Relaxed structures: LiAg

A uniaxial stress strained LiAg along [11-20]. Positive strain is tensile. The atoms and the rest of the lattice relaxed, so that the only stress is the imposed one.

LiAg (P3m1), +1% uniaxial strain along [11-20], relaxed in PBE:
{"group": "Cm", "cell": {"a": 5.017, "b": 2.963, "c": 9.455, "beta": 90.12}, "sites": [["Ag", "2a", 0.0005, 0, 0.9943], ["Ag", "2a", 0.3388, 0, 0.2556], ["Li", "2a", 0.0002, 0, 0.488], ["Li", "2a", 0.1605, 0.5, 0.7621]]}

LiAg (P3m1), +2% uniaxial strain along [11-20], relaxed in PBE:
{"group": "Cm", "cell": {"a": 4.977, "b": 2.992, "c": 9.447, "beta": 90.28}, "sites": [["Ag", "2a", 0.0007, 0, 0.9944], ["Ag", "2a", 0.3447, 0, 0.2554], ["Li", "2a", 0.001, 0, 0.4878], ["Li", "2a", 0.1537, 0.5, 0.7623]]}

LiAg (P3m1), +3% uniaxial strain along [11-20], relaxed in PBE:
{"group": "Cm", "cell": {"a": 4.944, "b": 3.022, "c": 9.434, "beta": 90.41}, "sites": [["Ag", "2a", 0.001, 0, 0.9945], ["Ag", "2a", 0.3512, 0, 0.2553], ["Li", "2a", 0.0015, 0, 0.4876], ["Li", "2a", 0.1463, 0.5, 0.7625]]}

LiAg (P3m1), +3% uniaxial strain along [11-20], other dimensions held, relaxed in PBE:
{"group": "Cm", "cell": {"a": 5.081, "b": 3.022, "c": 9.435, "beta": 90.0}, "sites": [["Ag", "2a", 0.001, 0, 0.9957], ["Ag", "2a", 0.3403, 0, 0.2541], ["Li", "2a", 0.159, 0.5, 0.7645], ["Li", "2a", 0.4996, 0.5, 0.4857]]}
